Relaxed structures: AuCuSn2

Biaxial strain was applied to AuCuSn2 in the (0001) plane. Positive strain is tensile. The atoms and the rest of the lattice relaxed, so that the only stress is the imposed one.

AuCuSn2 (R3), relaxed in RPBE (SIESTA):
{"group": "R3", "cell": {"a": 7.631, "c": 16.204}, "sites": [["Au", "3a", 0, 0, 0.0003], ["Au", "3a", 0, 0, 0.4945], ["Au", "3a", 0, 0, 0.6697], ["Cu", "3a", 0, 0, 0.1695], ["Cu", "3a", 0, 0, 0.329], ["Cu", "3a", 0, 0, 0.8349], ["Sn", "9b", 0.004, 0.3341, 0.7528], ["Sn", "9b", 0.0136, 0.6721, 0.9145]]}

AuCuSn2 (R3), -1% biaxial strain in the (0001) plane, relaxed in r2SCAN (VASP):
{"group": "R3", "cell": {"a": 7.327, "c": 15.947}, "sites": [["Au", "3a", 0, 0, 0], ["Au", "3a", 0, 0, 0.4947], ["Au", "3a", 0, 0, 0.6695], ["Cu", "3a", 0, 0, 0.1698], ["Cu", "3a", 0, 0, 0.3292], ["Cu", "3a", 0, 0, 0.8345], ["Sn", "9b", 0.0049, 0.3343, 0.7535], ["Sn", "9b", 0.0154, 0.6732, 0.9139]]}

AuCuSn2 (R3), -1% biaxial strain in the (0001) plane, relaxed in PBE (VASP):
{"group": "R3", "cell": {"a": 7.417, "c": 16.15}, "sites": [["Au", "3a", 0, 0, 0.4951], ["Au", "3a", 0, 0, 0.6695], ["Au", "3a", 0, 0, 0.9999], ["Cu", "3a", 0, 0, 0.1694], ["Cu", "3a", 0, 0, 0.3296], ["Cu", "3a", 0, 0, 0.8345], ["Sn", "9b", 0.0043, 0.3342, 0.7531], ["Sn", "9b", 0.0154, 0.673, 0.9142]]}

AuCuSn2 (R3), -1% biaxial strain in the (0001) plane, relaxed in RPBE (SIESTA):
{"group": "R3", "cell": {"a": 7.555, "c": 16.332}, "sites": [["Au", "3a", 0, 0, 0.0001], ["Au", "3a", 0, 0, 0.4951], ["Au", "3a", 0, 0, 0.6696], ["Cu", "3a", 0, 0, 0.1694], ["Cu", "3a", 0, 0, 0.3297], ["Cu", "3a", 0, 0, 0.8347], ["Sn", "9b", 0.004, 0.3343, 0.7528], ["Sn", "9b", 0.0141, 0.6725, 0.9144]]}

AuCuSn2 (R3), +1% biaxial strain in the (0001) plane, relaxed in r2SCAN (VASP):
{"group": "R3", "cell": {"a": 7.475, "c": 15.737}, "sites": [["Au", "3a", 0, 0, 0.0007], ["Au", "3a", 0, 0, 0.4937], ["Au", "3a", 0, 0, 0.6699], ["Cu", "3a", 0, 0, 0.1701], ["Cu", "3a", 0, 0, 0.3281], ["Cu", "3a", 0, 0, 0.835], ["Sn", "9b", 0.0045, 0.3338, 0.7533], ["Sn", "9b", 0.0144, 0.6727, 0.9141]]}

AuCuSn2 (R3), +1% biaxial strain in the (0001) plane, relaxed in PBE (VASP):
{"group": "R3", "cell": {"a": 7.567, "c": 15.919}, "sites": [["Au", "3a", 0, 0, 0.0005], ["Au", "3a", 0, 0, 0.494], ["Au", "3a", 0, 0, 0.6699], ["Cu", "3a", 0, 0, 0.1699], ["Cu", "3a", 0, 0, 0.3284], ["Cu", "3a", 0, 0, 0.8349], ["Sn", "9b", 0.0041, 0.3338, 0.753], ["Sn", "9b", 0.0142, 0.6725, 0.9144]]}

AuCuSn2 (R3), +1% biaxial strain in the (0001) plane, relaxed in RPBE (SIESTA):
{"group": "R3", "cell": {"a": 7.707, "c": 16.093}, "sites": [["Au", "3a", 0, 0, 0.0006], ["Au", "3a", 0, 0, 0.4941], ["Au", "3a", 0, 0, 0.6699], ["Cu", "3a", 0, 0, 0.1698], ["Cu", "3a", 0, 0, 0.3285], ["Cu", "3a", 0, 0, 0.835], ["Sn", "9b", 0.0037, 0.334, 0.7527], ["Sn", "9b", 0.0131, 0.672, 0.9146]]}

AuCuSn2 (R3), +2% biaxial strain in the (0001) plane, relaxed in r2SCAN (VASP):
{"group": "R3", "cell": {"a": 7.549, "c": 15.65}, "sites": [["Au", "3a", 0, 0, 0.001], ["Au", "3a", 0, 0, 0.4932], ["Au", "3a", 0, 0, 0.6701], ["Cu", "3a", 0, 0, 0.1702], ["Cu", "3a", 0, 0, 0.3277], ["Cu", "3a", 0, 0, 0.8353], ["Sn", "9b", 0.0043, 0.3336, 0.7532], ["Sn", "9b", 0.014, 0.6725, 0.9143]]}

AuCuSn2 (R3), +2% biaxial strain in the (0001) plane, relaxed in PBE (VASP):
{"group": "R3", "cell": {"a": 7.642, "c": 15.825}, "sites": [["Au", "3a", 0, 0, 0.0008], ["Au", "3a", 0, 0, 0.4935], ["Au", "3a", 0, 0, 0.6701], ["Cu", "3a", 0, 0, 0.17], ["Cu", "3a", 0, 0, 0.3279], ["Cu", "3a", 0, 0, 0.8351], ["Sn", "9b", 0.004, 0.3336, 0.753], ["Sn", "9b", 0.0138, 0.6723, 0.9145]]}

AuCuSn2 (R3), +2% biaxial strain in the (0001) plane, relaxed in RPBE (SIESTA):
{"group": "R3", "cell": {"a": 7.783, "c": 15.994}, "sites": [["Au", "3a", 0, 0, 0.0009], ["Au", "3a", 0, 0, 0.4937], ["Au", "3a", 0, 0, 0.6701], ["Cu", "3a", 0, 0, 0.1698], ["Cu", "3a", 0, 0, 0.3282], ["Cu", "3a", 0, 0, 0.8352], ["Sn", "9b", 0.0037, 0.334, 0.7527], ["Sn", "9b", 0.0129, 0.6719, 0.9147]]}

AuCuSn2 (R3), +2% biaxial strain in the (0001) plane, other dimensions held, relaxed in r2SCAN (VASP):
{"group": "R3", "cell": {"a": 7.549, "c": 15.842}, "sites": [["Au", "3a", 0, 0, 0.0007], ["Au", "3a", 0, 0, 0.4935], ["Au", "3a", 0, 0, 0.6701], ["Cu", "3a", 0, 0, 0.1702], ["Cu", "3a", 0, 0, 0.328], ["Cu", "3a", 0, 0, 0.8351], ["Sn", "9b", 0.0044, 0.3338, 0.7532], ["Sn", "9b", 0.014, 0.6725, 0.9143]]}

AuCuSn2 (R3), +2% biaxial strain in the (0001) plane, other dimensions held, relaxed in PBE (VASP):
{"group": "R3", "cell": {"a": 7.642, "c": 16.026}, "sites": [["Au", "3a", 0, 0, 0.0006], ["Au", "3a", 0, 0, 0.4938], ["Au", "3a", 0, 0, 0.6701], ["Cu", "3a", 0, 0, 0.17], ["Cu", "3a", 0, 0, 0.3282], ["Cu", "3a", 0, 0, 0.835], ["Sn", "9b", 0.0041, 0.3338, 0.753], ["Sn", "9b", 0.0138, 0.6723, 0.9145]]}

AuCuSn2 (R3), +2% biaxial strain in the (0001) plane, other dimensions held, relaxed in RPBE (SIESTA):
{"group": "R3", "cell": {"a": 7.783, "c": 16.203}, "sites": [["Au", "3a", 0, 0, 0.0007], ["Au", "3a", 0, 0, 0.4938], ["Au", "3a", 0, 0, 0.67], ["Cu", "3a", 0, 0, 0.1698], ["Cu", "3a", 0, 0, 0.3283], ["Cu", "3a", 0, 0, 0.8352], ["Sn", "9b", 0.004, 0.3341, 0.7527], ["Sn", "9b", 0.0127, 0.6718, 0.9147]]}
